Cr2WCo5 (Cmmm)

This crystal was modelled from Cr3Co5 (Cmmm) by replacing 33.3% of the Cr by Mo in an ordered pattern, then replacing Mo by W.

How was it computed?
Structure relaxed by r2SCAN in a DFT program. Relaxed separately: PBEsol and the machine-learned potential SevenNet-0.

Computing times, on virtual CPUs of a shared AMD EPYC server
Method | k-points | One run
r2SCAN | 7×7×10 | 80 s on 2 CPUs
PBEsol | 7×7×10 | 1.8 min on 1 CPU
HSE06 | 6×6×8 | 88 s on 12 CPUs
SevenNet-0 | n/a | under 1 s on 1 CPU
One run is the wall time to compute the 8-atom cell from scratch, at fixed geometry with those k-points, plus any analysis of its bands, orbitals and charges, which differs between methods.

r2SCAN tends to overstate a metal's moments. The density of states is a broadened average over interpolated bands, and can be 20% or more from the value at the Fermi level itself. The spins were started parallel, and another order may lie lower. A review of the runs doubts the density of states and spin moment per atom from HSE06, as the run may have ended in a false, metastable or unconverged electronic or spin state.

Where are the atoms?
data_Cr2WCo5
_symmetry_space_group_name_H-M 'Cmmm'
_symmetry_Int_Tables_number 65
_cell_length_a 7.295
_cell_length_b 7.525
_cell_length_c 3.405
_cell_angle_alpha 90
_cell_angle_beta 90
_cell_angle_gamma 90
loop_
_atom_site_label
_atom_site_fract_x
_atom_site_fract_y
_atom_site_fract_z
W1 0 0 0
Cr1 0 0.2605 0.5
Co1 0 0.5 0
Co2 0.25 0.25 0
Co3 0.2601 0 0.5

What does the calculation predict?
Property | Method and value
Formation energy (eV/atom) | PBEsol gives 0.052, SevenNet-0 gives 0.005
Spin moment per atom (μB) | PBEsol gives 0.04
Volume per atom (Å³) | PBEsol gives 10.93, SevenNet-0 gives 11.52
Bulk modulus (GPa) | PBEsol gives 288, SevenNet-0 gives 209
Density of states at E_F (states/eV per atom) | PBEsol gives 1.23

r2SCAN+rVV10 in a DFT program has no result, as it relaxes the crystal to another structure.

What is known of its stability?
At 0 K, PBEsol finds no imaginary vibration at the zone centre, though the hybrid HSE06 in a DFT program finds it unstable, with imaginary vibration at the zone centre (down to 310i cm⁻¹). In r2SCAN it is unstable against its elements.